Crystal record: Hg8SeTe7 (P-42m)

The starting structure is that of HgTe (F-43m), with 1/8 of the Te replaced by Se in one ordered arrangement.

The geometry is from PBEsol (420 eV cutoff) under symmetry constraints. Single-point runs followed with the hybrid HISS.

Computing times, on virtual CPUs of a shared AMD EPYC server
Method | k-points | One run
PBEsol | 4×4×2 | 78 s on 1 CPU
r2SCAN | 4×4×2 | 91 s on 2 CPUs
HISS | 2×2×1 | 48 s on 2 CPUs
One run is the wall time to compute the 16-atom cell from scratch, at fixed geometry with those k-points, plus any analysis of its bands, orbitals and charges, which differs between methods.

Spin-orbit coupling is left out of the properties listed below, though the crystal holds Hg and Te. For the thermal conductivity, force constants were fitted to randomly displaced supercells, with k-meshes of their own, for the phonons' Boltzmann equation with three-phonon, four-phonon and isotope scattering. The crystal is perfect, ordered and at its 0 K volume, and conduction and scattering by electrons are left out. With PBEsol, half of about 90 measured crystals came within a fifth and nine in ten within a factor of 1.7, not counting the softest and most anharmonic, for which no value is given. Heat that tunnels between modes is added, by Wigner's formula. Where a gap was too narrow for Born charges, long-range dipole forces are left out, which in tests changed a value by up to about 10%. Where vibrations are sensitive to thermal motion, as here, PBEsol has typically come out a sixth too low. A random alloy can conduct several times less than an ordered one, and tens of times less if its masses differ widely. A learned potential lacks long-range dipole forces, and is typically 10 to 25% from DFT. HISS is a doubly range-separated hybrid on PBE, with exact exchange only at middle range.

The crystal is tetragonal, P-42m (No. 111), with a = 6.465 Å, c = 12.921 Å. Its sites are Se 1a (0, 0, 0); Te 4m (0, 1/2, 0.2458), 1b (1/2, 1/2, 1/2), 1d (1/2, 1/2, 0), 1c (0, 0, 1/2); Hg 4n (0.241, 0.759, 0.1190), 4n (0.251, 0.251, 0.3728).

Property | PBEsol | HISS
Band gap (eV) | 0.00 | 0.23
Formation energy (eV/atom) | −0.152 | n/a
Volume per atom (Å³) | 33.75 | n/a
Mean lattice thermal conductivity at 300 K (W/(m K)) | 1.22 | n/a

It has no band gap in PBEsol. The machine-learned potential PET-MAD-S 1.6 disagrees on the mean lattice thermal conductivity at 300 K, giving 0.82 W/(m K).

At 0 K, PBEsol finds no imaginary vibration at the zone centre.